Crystal record: Cu2NiZrO4 (P2/m)

This crystal was built from Cu2NiSnO4 (P2/m) by replacing Sn by Zr.

The DFT code relaxed the cell in r2SCAN, with the DFT code's soft PAW datasets, plane waves to 500 eV, Gaussian smearing of 0.1 eV. A copy was also relaxed with the hybrid HSE06 and PBEsol.

Computing times, on virtual CPUs of a shared AMD EPYC server
Method | k-points | One run
r2SCAN | 7×11×6 | 2.6 min on 1 CPU
PBEsol | 7×11×6 | 84 s on 1 CPU
r2SCAN (second run) | 7×11×6 | 51 s on 2 CPUs
revPBE0 | 4×6×3 | 74 s on 2 CPUs
HSE06 | 7×10×6 | 71 s on 12 CPUs
PBEsol+DMFT (w2dynamics) | 10×8×6 | not given
One run is the wall time to compute the 8-atom cell from scratch, at fixed geometry with those k-points, plus any analysis of its bands, orbitals and charges, which differs between methods. Semilocal runs correct the energies, forces and stresses of revPBE0 for a coarse k-mesh, and a single run's time leaves them out. DMFT's k-points and times are for primitive cells, which can have fewer atoms, and one run covers its bands and all the iterations of its loop.

Bulk Cu2NiZrO4 was computed with parallel spins. At its relaxed geometry under PBEsol, the lower of two antiparallel starts ends within 15 meV per magnetic atom, so the true order is left open.

The crystal is monoclinic (P2/m). Its primitive cell in POSCAR format:
Cu2NiZrO4
1.0
5.2879 0 0.0527
0 3.2302 0
-1.731 0 5.7518
O Ni Cu Zr
4 1 2 1
Direct
0.103 0 0.3171
0.897 0 0.6829
0.397 0.5 0.6839
0.603 0.5 0.3161
0 0.5 0.5
0 0 0
0.5 0.5 0
0.5 0 0.5

Property | Method and value
Band gap (eV) | r2SCAN gives 1.68, HSE06 gives 3.10, PBEsol gives 0.52
Formation energy (eV/atom) | r2SCAN gives −1.803, HSE06 gives −1.854, PBEsol gives −1.542
Spin moment per atom (μB) | r2SCAN gives 0.25, HSE06 gives 0.25, PBEsol gives 0.25
Volume per atom (Å³) | r2SCAN gives 12.32, HSE06 gives 12.49, PBEsol gives 11.98
Bulk modulus (GPa) | PBEsol gives 141
Harmonic-mean electron mass (m_e) | r2SCAN gives 0.920, HSE06 gives 0.672

In r2SCAN the valence edge is mainly O p and Cu d. The force field rigid-ion Morse has no result, as it relaxes the crystal to another structure. Dynamical mean-field theory (PBEsol+DMFT in w2dynamics; U = 8.9 eV and J = 0.93 eV on Ni d; a static U of 8 eV on O p) describes the paramagnet at 600 K. Such results depend on U and J, and a gap is typically 0.6 eV off. The paramagnet is an insulator, whose states are 1% Ni d just below the gap and 1% just above. It has a gap of about 1.9 eV and unscreened d moments of up to 1.9 μB.

At 0 K, r2SCAN finds no imaginary vibration at the zone centre, though the machine-learned potential PET-OMat-S finds it unstable, with imaginary vibration in a supercell of 32 atoms (down to 46i cm⁻¹).